Relaxed structures: Ta2VNb3C6

Biaxial strain was applied to Ta2VNb3C6 in the (100) plane. Positive strain is tensile. Indices refer to the conventional cell of the ordered crystal (C2/m). The atoms and the rest of the lattice relaxed, so that the only stress is the imposed one.

Ta2VNb3C6 (C2/m), relaxed in r2SCAN (VASP):
{"group": "C2/m", "cell": {"a": 13.678, "b": 3.135, "c": 6.263, "beta": 103.14}, "sites": [["C", "4i", 0.001, 0, 0.7591], ["C", "4i", 0.1651, 0.5, 0.0803], ["C", "4i", 0.1674, 0.5, 0.5864], ["Nb", "2d", 0, 0.5, 0.5], ["Nb", "4i", 0.1628, 0, 0.3287], ["Ta", "4i", 0.1628, 0, 0.8344], ["V", "2b", 0, 0.5, 0]]}

Ta2VNb3C6 (C2/m), +0.75% biaxial strain in the (100) plane, relaxed in r2SCAN (VASP):
{"group": "C2/m", "cell": {"a": 13.646, "b": 3.159, "c": 6.31, "beta": 103.27}, "sites": [["C", "4i", 0.0011, 0, 0.7585], ["C", "4i", 0.1649, 0.5, 0.08], ["C", "4i", 0.1672, 0.5, 0.5865], ["Nb", "2d", 0, 0.5, 0.5], ["Nb", "4i", 0.1632, 0, 0.3284], ["Ta", "4i", 0.1632, 0, 0.835], ["V", "2b", 0, 0.5, 0]]}

Ta2VNb3C6 (C2/m), +0.75% biaxial strain in the (100) plane, relaxed in PBEsol (VASP):
{"group": "C2/m", "cell": {"a": 13.544, "b": 3.139, "c": 6.269, "beta": 103.3}, "sites": [["C", "4i", 0.001, 0, 0.7592], ["C", "4i", 0.1643, 0.5, 0.0803], ["C", "4i", 0.1672, 0.5, 0.5858], ["Nb", "2d", 0, 0.5, 0.5], ["Nb", "4i", 0.164, 0, 0.3294], ["Ta", "4i", 0.1643, 0, 0.8349], ["V", "2b", 0, 0.5, 0]]}

Ta2VNb3C6 (C2/m), +1.5% biaxial strain in the (100) plane, relaxed in r2SCAN (VASP):
{"group": "C2/m", "cell": {"a": 13.615, "b": 3.182, "c": 6.357, "beta": 103.4}, "sites": [["C", "4i", 0.0011, 0, 0.7578], ["C", "4i", 0.1647, 0.5, 0.0796], ["C", "4i", 0.1671, 0.5, 0.5866], ["Nb", "2d", 0, 0.5, 0.5], ["Nb", "4i", 0.1636, 0, 0.3281], ["Ta", "4i", 0.1635, 0, 0.8357], ["V", "2b", 0, 0.5, 0]]}

Ta2VNb3C6 (C2/m), +1.5% biaxial strain in the (100) plane, relaxed in PBEsol (VASP):
{"group": "C2/m", "cell": {"a": 13.518, "b": 3.162, "c": 6.316, "beta": 103.43}, "sites": [["C", "4i", 0.001, 0, 0.7586], ["C", "4i", 0.1641, 0.5, 0.08], ["C", "4i", 0.167, 0.5, 0.5859], ["Nb", "2d", 0, 0.5, 0.5], ["Nb", "4i", 0.1642, 0, 0.3293], ["Ta", "4i", 0.1646, 0, 0.8353], ["V", "2b", 0, 0.5, 0]]}

Ta2VNb3C6 (C2/m), +2.25% biaxial strain in the (100) plane, relaxed in r2SCAN (VASP):
{"group": "C2/m", "cell": {"a": 13.584, "b": 3.206, "c": 6.404, "beta": 103.54}, "sites": [["C", "4i", 0.0011, 0, 0.7571], ["C", "4i", 0.1645, 0.5, 0.0793], ["C", "4i", 0.1669, 0.5, 0.5868], ["Nb", "2d", 0, 0.5, 0.5], ["Nb", "4i", 0.1639, 0, 0.3277], ["Ta", "4i", 0.1638, 0, 0.8363], ["V", "2b", 0, 0.5, 0]]}

Ta2VNb3C6 (C2/m), +2.25% biaxial strain in the (100) plane, relaxed in PBEsol (VASP):
{"group": "C2/m", "cell": {"a": 13.492, "b": 3.186, "c": 6.362, "beta": 103.56}, "sites": [["C", "4i", 0.001, 0, 0.758], ["C", "4i", 0.1638, 0.5, 0.0796], ["C", "4i", 0.1669, 0.5, 0.5861], ["Nb", "2d", 0, 0.5, 0.5], ["Nb", "4i", 0.1644, 0, 0.329], ["Ta", "4i", 0.1648, 0, 0.8357], ["V", "2b", 0, 0.5, 0]]}

Ta2VNb3C6 (C2/m), +2.25% biaxial strain in the (100) plane, other dimensions held, relaxed in r2SCAN (VASP):
{"group": "C2/m", "cell": {"a": 13.694, "b": 3.206, "c": 6.404, "beta": 103.43}, "sites": [["C", "4i", 0.0011, 0, 0.7572], ["C", "4i", 0.1649, 0.5, 0.0795], ["C", "4i", 0.167, 0.5, 0.5868], ["Nb", "2d", 0, 0.5, 0.5], ["Nb", "4i", 0.1635, 0, 0.3276], ["Ta", "4i", 0.1632, 0, 0.836], ["V", "2b", 0, 0.5, 0]]}

Ta2VNb3C6 (C2/m), +2.25% biaxial strain in the (100) plane, other dimensions held, relaxed in PBEsol (VASP):
{"group": "C2/m", "cell": {"a": 13.587, "b": 3.186, "c": 6.362, "beta": 103.46}, "sites": [["C", "4i", 0.001, 0, 0.758], ["C", "4i", 0.1642, 0.5, 0.0798], ["C", "4i", 0.167, 0.5, 0.5861], ["Nb", "2d", 0, 0.5, 0.5], ["Nb", "4i", 0.1642, 0, 0.3289], ["Ta", "4i", 0.1644, 0, 0.8355], ["V", "2b", 0, 0.5, 0]]}
